Relaxed structures: Co3Zn

Films of Co3Zn with (10-10) faces were cut to different thicknesses. Each has the bulk's composition, and bare surfaces. Indices refer to the conventional cell of the ordered crystal (R-3m). On the cubic axes of the simpler crystal in which Co and Zn aren't told apart, (10-10) is of the type {211}. The in-plane lattice was held at the bulk's, and all atoms relaxed.

The (10-10) surface of Co3Zn (R-3m), 4.3 Å film, spin-polarized, relaxed in PBEsol:
24
Lattice="24.2994 0 0 0 2.5004 0 0 0 16.6092" pbc="T T F"
Co 14.607 1.25 6.383
Co 8.109 1.25 6.591
Co 1.99 1.25 6.871
Zn 20.196 1.25 6.853
Zn 4.146 0 6.968
Co 10.034 0 7.128
Zn 12.21 1.25 7.204
Co 16.381 0 7.31
Co 22.237 0 7.514
Co 6.158 1.25 7.769
Co 24.25 1.25 7.961
Co 14.199 0 8.323
Co 18.2 1.25 8.286
Co 8.149 0 8.648
Co 1.941 0 8.841
Co 10.162 1.25 9.095
Co 16.018 1.25 9.299
Zn 20.189 0 9.405
Co 22.365 1.25 9.481
Zn 3.954 1.25 9.642
Co 6.11 0 9.738
Zn 12.203 0 9.756
Co 24.29 0 10.019
Co 17.792 0 10.226

The (10-10) surface of Co3Zn (R-3m), 5.1 Å film, spin-polarized, relaxed in PBEsol:
28
Lattice="24.2994 0 0 0 2.5004 0 0 0 17.3311" pbc="T T F"
Co 14.445 1.25 6.448
Zn 20.474 1.25 6.377
Co 8.071 1.25 6.65
Co 2.023 1.25 6.88
Zn 4.146 0 7.183
Co 16.275 0 7.239
Co 9.997 0 7.278
Co 22.391 0 7.442
Zn 12.146 1.25 7.493
Co 18.21 1.25 7.85
Co 0.02 1.25 8.036
Co 6.125 1.25 8.014
Co 14.209 0 8.44
Co 8.1 0 8.666
Zn 20.249 0 8.666
Co 1.991 0 8.891
Co 10.075 1.25 9.317
Co 16.18 1.25 9.295
Co 22.289 1.25 9.481
Zn 4.054 1.25 9.838
Co 18.108 0 9.889
Co 6.202 0 10.053
Zn 12.053 0 10.148
Co 24.224 0 10.092
Co 14.177 1.25 10.451
Co 8.129 1.25 10.681
Co 1.755 1.25 10.883
Zn 20.025 1.25 10.954

The (10-10) surface of Co3Zn (R-3m), 5.1 Å film, spin-polarized, relaxed in r2SCAN:
28
Lattice="24.8332 0 0 0 2.522 0 0 0 17.3311" pbc="T T F"
Co 14.975 1.261 6.165
Zn 20.934 1.261 6.39
Co 8.715 1.261 6.669
Co 16.766 0 7.061
Zn 12.572 1.261 7.114
Co 2.106 1.261 7.164
Co 22.951 0 7.417
Zn 4.275 0 7.569
Co 6.477 1.261 7.606
Co 10.48 0 7.668
Co 18.644 1.261 7.875
Co 14.577 0 8.155
Co 0.014 1.261 8.201
Co 8.278 0 8.666
Zn 20.694 0 8.666
Co 16.542 1.261 9.131
Co 1.978 0 9.176
Co 22.745 1.261 9.456
Co 6.076 0 9.663
Co 10.078 1.261 9.725
Zn 12.281 0 9.762
Co 18.438 0 9.914
Zn 3.983 1.261 10.217
Co 14.45 1.261 10.167
Co 24.623 0 10.27
Co 7.84 1.261 10.662
Zn 20.454 1.261 10.941
Co 1.58 1.261 11.166

The (10-10) surface of Co3Zn (R-3m), 5.8 Å film, spin-polarized, relaxed in PBEsol:
32
Lattice="24.2994 0 0 0 2.5004 0 0 0 18.0529" pbc="T T F"
Zn 4.429 0 6.567
Co 8.165 1.25 6.59
Zn 20.278 1.25 6.627
Co 14.46 1.25 6.653
Co 2.267 1.25 6.837
Co 10.057 0 7.31
Co 22.351 0 7.284
Co 16.316 0 7.383
Zn 12.178 1.25 7.704
Co 6.213 1.25 7.814
Co 0.033 1.25 7.914
Co 18.235 1.25 8.146
Co 8.122 0 8.63
Co 14.231 0 8.652
Co 1.893 0 8.769
Zn 20.28 0 9.012
Zn 4.02 1.25 9.041
Co 22.406 1.25 9.284
Co 10.069 1.25 9.401
Co 16.177 1.25 9.423
Co 6.064 0 9.907
Co 24.266 0 10.138
Co 18.087 0 10.239
Zn 12.121 0 10.349
Co 7.984 1.25 10.67
Co 14.243 1.25 10.743
Co 1.949 1.25 10.769
Co 22.032 0 11.216
Zn 4.022 0 11.426
Co 9.839 0 11.4
Co 16.134 0 11.463
Zn 19.87 1.25 11.486

The (10-10) surface of Co3Zn (R-3m), 5.8 Å film, spin-polarized, relaxed in r2SCAN:
32
Lattice="24.8332 0 0 0 2.522 0 0 0 18.0529" pbc="T T F"
Zn 4.535 0 6.38
Co 8.516 1.261 6.437
Co 14.922 1.261 6.736
Co 2.354 1.261 6.944
Zn 20.843 1.261 6.975
Co 23.061 0 7.09
Co 10.375 0 7.27
Co 16.752 0 7.52
Co 6.438 1.261 7.576
Zn 12.503 1.261 7.712
Co 0.138 1.261 7.945
Co 18.652 1.261 8.341
Co 8.309 0 8.497
Co 14.526 0 8.709
Zn 4.187 1.261 8.764
Co 1.997 0 8.943
Co 22.836 1.261 9.109
Zn 20.646 0 9.289
Co 10.307 1.261 9.344
Co 16.524 1.261 9.556
Co 6.181 0 9.712
Co 24.695 0 10.108
Zn 12.331 0 10.341
Co 18.395 0 10.477
Co 8.081 1.261 10.532
Co 14.458 1.261 10.783
Co 1.772 1.261 10.963
Zn 3.99 0 11.078
Co 22.479 0 11.109
Co 9.911 0 11.317
Co 16.317 0 11.616
Zn 20.298 1.261 11.673

The (10-10) surface of Co3Zn (R-3m), 6.5 Å film, spin-polarized, relaxed in PBEsol:
36
Lattice="24.2994 0 0 0 2.5004 0 0 0 18.7748" pbc="T T F"
Co 14.543 1.25 6.531
Co 8.088 1.25 6.619
Zn 20.342 1.25 6.592
Co 2.023 1.25 6.814
Zn 4.191 0 6.878
Co 10.012 0 7.209
Co 16.372 0 7.33
Zn 12.187 1.25 7.363
Co 22.33 0 7.471
Co 6.138 1.25 7.855
Co 24.294 1.25 7.975
Co 18.257 1.25 8.099
Co 14.275 0 8.517
Co 8.083 0 8.648
Co 1.962 0 8.794
Zn 20.262 0 8.969
Co 10.044 1.25 9.264
Zn 4.05 1.25 9.387
Co 16.2 1.25 9.387
Co 22.355 1.25 9.511
Zn 12.138 0 9.806
Co 6.138 0 9.98
Co 0.016 0 10.127
Co 18.124 0 10.258
Co 14.143 1.25 10.676
Co 8.106 1.25 10.799
Co 1.962 1.25 10.919
Co 10.069 0 11.304
Co 16.027 0 11.445
Zn 20.212 1.25 11.412
Co 22.388 0 11.565
Zn 3.909 0 11.897
Co 6.076 1.25 11.96
Co 0.012 1.25 12.156
Zn 12.057 1.25 12.183
Co 17.856 1.25 12.244

The (10-10) surface of Co3Zn (R-3m), 6.5 Å film, spin-polarized, relaxed in r2SCAN:
36
Lattice="24.8332 0 0 0 2.522 0 0 0 18.7748" pbc="T T F"
Co 14.946 1.261 6.506
Co 8.388 1.261 6.618
Zn 20.729 1.261 6.621
Co 2.042 1.261 6.791
Zn 4.267 0 6.926
Co 10.312 0 7.299
Co 16.771 0 7.328
Co 22.837 0 7.344
Zn 12.506 1.261 7.318
Co 6.303 1.261 7.837
Co 0.016 1.261 7.962
Co 18.665 1.261 8.124
Co 14.59 0 8.491
Co 8.259 0 8.666
Co 2.027 0 8.793
Zn 20.716 0 8.995
Co 10.261 1.261 9.35
Zn 4.139 1.261 9.387
Co 16.555 1.261 9.387
Co 22.85 1.261 9.425
Zn 12.395 0 9.779
Co 6.251 0 9.982
Co 0.019 0 10.109
Co 18.521 0 10.283
Co 14.446 1.261 10.651
Co 8.261 1.261 10.812
Co 1.975 1.261 10.938
Co 10.274 0 11.431
Co 16.34 0 11.447
Co 22.799 0 11.476
Zn 20.605 1.261 11.457
Zn 4.011 0 11.849
Co 6.236 1.261 11.984
Zn 12.382 1.261 12.154
Co 24.723 1.261 12.157
Co 18.165 1.261 12.269
